Relaxed structures: GaAl4P4As

One point defect at a time was put into GaAl4P4As: P vacancy (site 1 of 4); Al-on-P antisite (site 2 of 4); Ga interstitial. The perfect cell has 30 atoms. Its lattice was held, and the atoms relaxed.

GaAl4P4As (Cm), relaxed in r2SCAN (VASP):
{"group": "Cm", "cell": {"a": 12.917, "b": 3.897, "c": 9.54, "beta": 119.52}, "sites": [["Al", "2a", 0.1044, 0.5, 0.4081], ["Al", "2a", 0.2012, 0, 0.8019], ["Al", "2a", 0.4009, 0, 0.5985], ["Al", "2a", 0.4986, 0.5, 0.9927], ["As", "2a", 0.4997, 0.5, 0.2495], ["Ga", "2a", 0.2947, 0.5, 0.1988], ["P", "2a", 0.1017, 0.5, 0.6546], ["P", "2a", 0.1984, 0, 0.0485], ["P", "2a", 0.3014, 0.5, 0.4516], ["P", "2a", 0.3989, 0, 0.8459]]}

GaAl4P4As (Cm), relaxed in LDA (GPAW):
{"group": "Cm", "cell": {"a": 12.836, "b": 3.874, "c": 9.483, "beta": 119.53}, "sites": [["Al", "2a", 0.1044, 0.5, 0.4083], ["Al", "2a", 0.2012, 0, 0.8017], ["Al", "2a", 0.401, 0, 0.5986], ["Al", "2a", 0.4984, 0.5, 0.9924], ["As", "2a", 0.4999, 0.5, 0.2495], ["Ga", "2a", 0.2951, 0.5, 0.199], ["P", "2a", 0.1017, 0.5, 0.6547], ["P", "2a", 0.1981, 0, 0.0479], ["P", "2a", 0.3015, 0.5, 0.4522], ["P", "2a", 0.3988, 0, 0.8458]]}

GaAl4P4As (Cm), relaxed in mBEEF (VASP):
{"group": "Cm", "cell": {"a": 12.914, "b": 3.889, "c": 9.532, "beta": 119.43}, "sites": [["Al", "2a", 0.1045, 0.5, 0.4083], ["Al", "2a", 0.2003, 0, 0.8013], ["Al", "2a", 0.4004, 0, 0.5988], ["Al", "2a", 0.4985, 0.5, 0.9918], ["As", "2a", 0.0009, 0, 0.2495], ["Ga", "2a", 0.2967, 0.5, 0.2002], ["P", "2a", 0.1009, 0.5, 0.6539], ["P", "2a", 0.1983, 0, 0.0484], ["P", "2a", 0.3013, 0.5, 0.4522], ["P", "2a", 0.3982, 0, 0.8457]]}

A neutral P vacancy (site 1 of 4) in GaAl4P4As (Cm), 30-atom cell, spin-polarized, relaxed in r2SCAN (VASP):
29
Lattice="-6.4584 -5.8449 0.0017 -6.4584 5.8449 0.0017 4.6991 0 -8.3029" pbc="T T T"
P 0.604 -1.948 -7.887
P -5.936 -0.007 -7.91
P 0.523 1.955 -7.911
Ga -5.356 -1.948 -6.669
Ga 1.094 -0.004 -6.613
Ga -5.364 1.952 -6.611
As 3.53 -0.015 -6.306
As -2.929 1.963 -6.304
As -2.933 -1.948 -6.231
Al -2.307 -3.914 -4.933
Al -2.307 0.017 -4.933
Al -2.361 3.897 -4.932
P -6.459 -1.948 -4.565
P 0.019 -0.028 -4.473
P -6.44 1.976 -4.472
Al -5.832 -3.873 -3.324
Al -5.832 -0.023 -3.324
Al -5.916 3.897 -3.097
P -3.473 -3.877 -2.858
P -3.473 -0.019 -2.858
P -3.547 3.897 -2.851
Al -2.801 -1.948 -1.591
Al -9.386 -0.002 -1.634
Al -2.928 1.951 -1.636
P -7.037 -3.882 -1.288
P -7.037 -0.014 -1.288
Al -0.034 -0.083 -0.22
Al -6.492 2.032 -0.219
Al -6.421 -1.948 -0.053

A neutral P vacancy (site 1 of 4) in GaAl4P4As (Cm), 30-atom cell, spin-polarized, relaxed in PBEsol (VASP):
29
Lattice="-6.4567 -5.8422 0.0019 -6.4567 5.8422 0.0019 4.6982 0 -8.2984" pbc="T T T"
P 0.631 -1.947 -7.888
P -5.95 -0.006 -7.901
P 0.507 1.953 -7.903
Ga -5.363 -1.947 -6.671
Ga 1.088 -0.004 -6.607
Ga -5.368 1.952 -6.605
As 3.525 -0.014 -6.317
As -2.932 1.962 -6.315
As -2.934 -1.947 -6.229
Al -2.3 -3.918 -4.928
Al -2.3 0.023 -4.928
Al -2.378 3.895 -4.924
P -6.464 -1.947 -4.569
P 0.027 -0.031 -4.465
P -6.43 1.979 -4.463
Al -5.823 -3.865 -3.322
Al -5.823 -0.03 -3.322
Al -5.951 3.895 -3.06
P -3.459 -3.867 -2.848
P -3.459 -0.028 -2.848
P -3.571 3.895 -2.838
Al -2.733 -1.947 -1.584
Al -9.386 -0.003 -1.627
Al -2.93 1.95 -1.628
P -7.034 -3.876 -1.288
P -7.034 -0.018 -1.288
Al -0.049 -0.105 -0.251
Al -6.506 2.053 -0.249
Al -6.402 -1.947 -0.053

A neutral P vacancy (site 1 of 4) in GaAl4P4As (Cm), 30-atom cell, spin-polarized, relaxed in LDA (GPAW) (doubtful):
29
Lattice="-6.4181 -5.8109 0.0025 -6.4181 5.8109 0.0025 4.671 0 -8.2524" pbc="T T T"
P 0.656 -1.937 -7.87
P -5.918 0 -7.863
P 0.5 1.937 -7.866
Ga -5.323 -1.937 -6.632
Ga 1.097 -0.005 -6.568
Ga -5.322 1.941 -6.566
As 3.518 -0.016 -6.276
As -2.9 1.953 -6.274
As -2.901 -1.937 -6.194
Al -2.286 -3.9 -4.904
Al -2.286 0.026 -4.904
Al -2.377 3.874 -4.885
P -6.434 -1.937 -4.532
P 0.023 -0.031 -4.432
P -6.395 1.968 -4.43
Al -5.789 -3.843 -3.299
Al -5.789 -0.031 -3.299
Al -5.96 3.874 -3.027
P -3.437 -3.85 -2.837
P -3.437 -0.024 -2.837
P -3.584 3.874 -2.811
Al -2.693 -1.937 -1.608
Al -9.334 -0.006 -1.618
Al -2.915 1.943 -1.62
P -6.995 -3.839 -1.279
P -6.995 -0.034 -1.279
Al -0.054 -0.079 -0.247
Al -6.472 2.016 -0.244
Al -6.348 -1.937 -0.053

A neutral Al-on-P antisite (site 2 of 4) in GaAl4P4As (Cm), 30-atom cell, spin-polarized, relaxed in r2SCAN (VASP):
30
Lattice="-6.4584 -5.8449 0.0017 -6.4584 5.8449 0.0017 4.6991 0 -8.3029" pbc="T T T"
P 0.599 -1.962 -7.875
P -5.91 0 -7.885
P 0.599 1.962 -7.875
Ga 1.173 0 -6.672
Ga -5.369 -1.931 -6.629
Ga -5.369 1.931 -6.629
As -2.954 -1.957 -6.257
As -2.954 1.957 -6.257
As -9.359 0 -6.233
Al -2.209 0 -5.05
Al -2.349 -3.884 -4.922
Al -2.349 3.884 -4.922
P -6.486 -1.969 -4.551
P 0.078 0 -4.578
P -6.486 1.969 -4.551
Al -5.854 -3.895 -3.331
Al -6.04 0 -3.331
Al -5.854 3.895 -3.331
P -3.53 -3.954 -2.881
P -3.53 3.954 -2.881
Al -3.544 0 -2.841
Al -2.888 -2.097 -1.606
Al -9.412 0 -1.616
Al -2.888 2.097 -1.606
P -7.006 -3.88 -1.272
P -7.006 3.88 -1.272
P -7.082 0 -1.223
Al -6.407 -1.951 -0.06
Al 0.006 0 -0.071
Al -6.407 1.951 -0.06

A neutral Al-on-P antisite (site 2 of 4) in GaAl4P4As (Cm), 30-atom cell, spin-polarized, relaxed in PBEsol (VASP):
30
Lattice="-6.4567 -5.8422 0.0019 -6.4567 5.8422 0.0019 4.6982 0 -8.2984" pbc="T T T"
P 0.605 -1.957 -7.865
P -5.911 0 -7.877
P 0.605 1.957 -7.865
Ga 1.175 0 -6.666
Ga -5.374 -1.927 -6.628
Ga -5.374 1.927 -6.628
As -2.963 -1.951 -6.259
As -2.963 1.951 -6.259
As -9.357 0 -6.224
Al -2.209 0 -5.031
Al -2.352 -3.873 -4.917
Al -2.352 3.873 -4.917
P -6.488 -1.972 -4.558
P 0.087 0 -4.578
P -6.488 1.972 -4.558
Al -5.85 -3.89 -3.333
Al -6.04 0 -3.343
Al -5.85 3.89 -3.333
P -3.528 -3.94 -2.874
P -3.528 3.94 -2.874
Al -3.567 0 -2.847
Al -2.874 -2.085 -1.593
Al -9.412 0 -1.611
Al -2.874 2.085 -1.593
P -6.995 -3.877 -1.27
P -6.995 3.877 -1.27
P -7.084 0 -1.23
Al -6.399 -1.942 -0.063
Al 0.005 0 -0.071
Al -6.399 1.942 -0.063

A neutral Al-on-P antisite (site 2 of 4) in GaAl4P4As (Cm), 30-atom cell, spin-polarized, relaxed in LDA (GPAW) (doubtful):
30
Lattice="-6.4181 -5.8109 0.0025 -6.4181 5.8109 0.0025 4.671 0 -8.2524" pbc="T T T"
P 0.6 -1.935 -7.842
P -5.885 0 -7.845
P 0.6 1.935 -7.842
Ga -5.336 -1.915 -6.591
Ga 1.183 0 -6.626
Ga -5.336 1.915 -6.591
As -2.94 -1.919 -6.211
As -9.29 0 -6.186
As -2.94 1.919 -6.211
Al -2.172 0 -4.956
Al -2.344 -3.844 -4.902
Al -2.344 3.844 -4.902
P -6.469 -1.964 -4.532
P 0.106 0 -4.536
P -6.469 1.964 -4.532
Al -5.813 -3.857 -3.313
Al -6.005 0 -3.319
Al -5.813 3.857 -3.313
P -3.506 -3.897 -2.863
Al -3.594 0 -2.854
P -3.506 3.897 -2.863
Al -2.827 -2.057 -1.587
Al -9.373 0 -1.609
Al -2.827 2.057 -1.587
P -6.938 -3.85 -1.251
P -6.938 3.85 -1.251
P -7.071 0 -1.226
Al -6.368 -1.914 -0.057
Al 0.001 0 -0.066
Al -6.368 1.914 -0.057

A neutral Ga interstitial in GaAl4P4As (Cm), 30-atom cell, relaxed in r2SCAN (VASP):
31
Lattice="-6.4584 -5.8449 0.0017 -6.4584 5.8449 0.0017 4.6991 0 -8.3029" pbc="T T T"
P 0.541 -1.836 -7.983
P 0.541 1.836 -7.983
P -5.889 0 -7.878
Ga -5.429 -2.16 -6.722
Ga -5.429 2.16 -6.722
Ga 1.148 0 -6.641
As -2.918 -1.988 -6.234
As -9.378 0 -6.214
As -2.918 1.988 -6.234
Ga -4.683 0 -5.518
Al -2.342 -3.917 -4.87
Al -2.176 0 -4.879
Al -2.342 3.917 -4.87
P -6.471 -1.984 -4.529
P 0.113 0 -4.533
P -6.471 1.984 -4.529
Al -5.831 -3.895 -3.298
Al -5.889 0 -3.251
Al -5.831 3.895 -3.298
P -3.491 0 -2.867
P -3.518 -3.887 -2.84
P -3.518 3.887 -2.84
Al -2.892 -1.939 -1.668
Al -2.892 1.939 -1.668
Al -9.416 0 -1.635
P -7.024 -3.909 -1.263
P -7.024 3.909 -1.263
P -7.099 0 -1.245
Al -6.475 -1.944 -0.087
Al -6.475 1.944 -0.087
Al 0.014 0 -0.04

A neutral Ga interstitial in GaAl4P4As (Cm), 30-atom cell, relaxed in PBEsol (VASP):
31
Lattice="-6.4567 -5.8422 0.0019 -6.4567 5.8422 0.0019 4.6982 0 -8.2984" pbc="T T T"
P 0.538 -1.824 -7.985
P 0.538 1.824 -7.985
P -5.882 0 -7.853
Ga -5.425 -2.16 -6.735
Ga -5.425 2.16 -6.735
Ga 1.148 0 -6.64
As -2.926 -1.988 -6.223
As -9.378 0 -6.22
As -2.926 1.988 -6.223
Ga -4.684 0 -5.48
Al -2.336 -3.921 -4.862
Al -2.154 0 -4.884
Al -2.336 3.921 -4.862
P -6.456 -1.965 -4.539
P 0.136 0 -4.531
P -6.456 1.965 -4.539
Al -5.823 -3.88 -3.306
Al -5.823 3.88 -3.306
Al -5.914 0 -3.211
P -3.504 0 -2.886
P -3.515 -3.885 -2.833
P -3.515 3.885 -2.833
Al -2.89 -1.931 -1.674
Al -2.89 1.931 -1.674
Al -9.431 0 -1.625
P -7.019 -3.91 -1.273
P -7.019 3.91 -1.273
P -7.12 0 -1.216
Al -6.479 -1.95 -0.082
Al -6.479 1.95 -0.082
Al 0.023 0 -0.048

A neutral Ga interstitial in GaAl4P4As (Cm), 30-atom cell, relaxed in LDA (GPAW):
31
Lattice="-6.4181 -5.8109 0.0025 -6.4181 5.8109 0.0025 4.671 0 -8.2524" pbc="T T T"
P 0.53 -1.811 -7.957
P 0.53 1.811 -7.957
P -5.849 0 -7.818
Ga -5.382 -2.149 -6.698
Ga -5.382 2.149 -6.698
Ga 1.15 0 -6.602
As -2.901 -1.976 -6.184
As -9.31 0 -6.184
As -2.901 1.976 -6.184
Ga -4.663 0 -5.438
Al -2.138 0 -4.861
Al -2.32 -3.9 -4.839
Al -2.32 3.9 -4.839
P -6.418 -1.952 -4.503
P 0.134 0 -4.493
P -6.418 1.952 -4.503
Al -5.788 -3.858 -3.282
Al -5.788 3.858 -3.282
Al -5.885 0 -3.178
P -3.484 0 -2.876
P -3.492 -3.864 -2.821
P -3.492 3.864 -2.821
Al -2.873 -1.92 -1.672
Al -2.873 1.92 -1.672
Al -9.379 0 -1.619
P -6.979 -3.889 -1.263
P -6.979 3.889 -1.263
P -7.085 0 -1.199
Al -6.446 -1.941 -0.077
Al -6.446 1.941 -0.077
Al 0.021 0 -0.049
